Relaxed structures: Pb6PAs3

Biaxial strain was applied to Pb6PAs3 in the (0001) plane. Positive strain is tensile. Indices refer to the conventional cell of the ordered crystal (R-3m). On the cubic axes of the simpler crystal in which P and As aren't told apart, (0001) is of the type {111}. The atoms and the rest of the lattice relaxed, so that the only stress is the imposed one.

Pb6PAs3 (R-3m), +0.5% biaxial strain in the (0001) plane, relaxed in PBEsol:
{"group": "R-3m", "cell": {"a": 9.648, "c": 12.021}, "sites": [["As", "9d", 0, 0.5, 0.5], ["P", "3b", 0, 0, 0.5], ["Pb", "18h", 0.0076, 0.5038, 0.2522]]}

Pb6PAs3 (R-3m), +1% biaxial strain in the (0001) plane, relaxed in PBEsol:
{"group": "R-3m", "cell": {"a": 9.696, "c": 11.944}, "sites": [["As", "9d", 0, 0.5, 0.5], ["P", "3b", 0, 0, 0.5], ["Pb", "18h", 0.0074, 0.5037, 0.2513]]}

Pb6PAs3 (R-3m), +1.5% biaxial strain in the (0001) plane, relaxed in PBEsol:
{"group": "R-3m", "cell": {"a": 9.744, "c": 11.868}, "sites": [["As", "9d", 0, 0.5, 0.5], ["P", "3b", 0, 0, 0.5], ["Pb", "18h", 0.0073, 0.5036, 0.2504]]}

Pb6PAs3 (R-3m), +1.5% biaxial strain in the (0001) plane, other dimensions held, relaxed in PBEsol:
{"group": "R-3m", "cell": {"a": 9.744, "c": 12.1}, "sites": [["As", "9d", 0, 0.5, 0.5], ["P", "3b", 0, 0, 0.5], ["Pb", "18h", 0.0074, 0.5037, 0.2518]]}
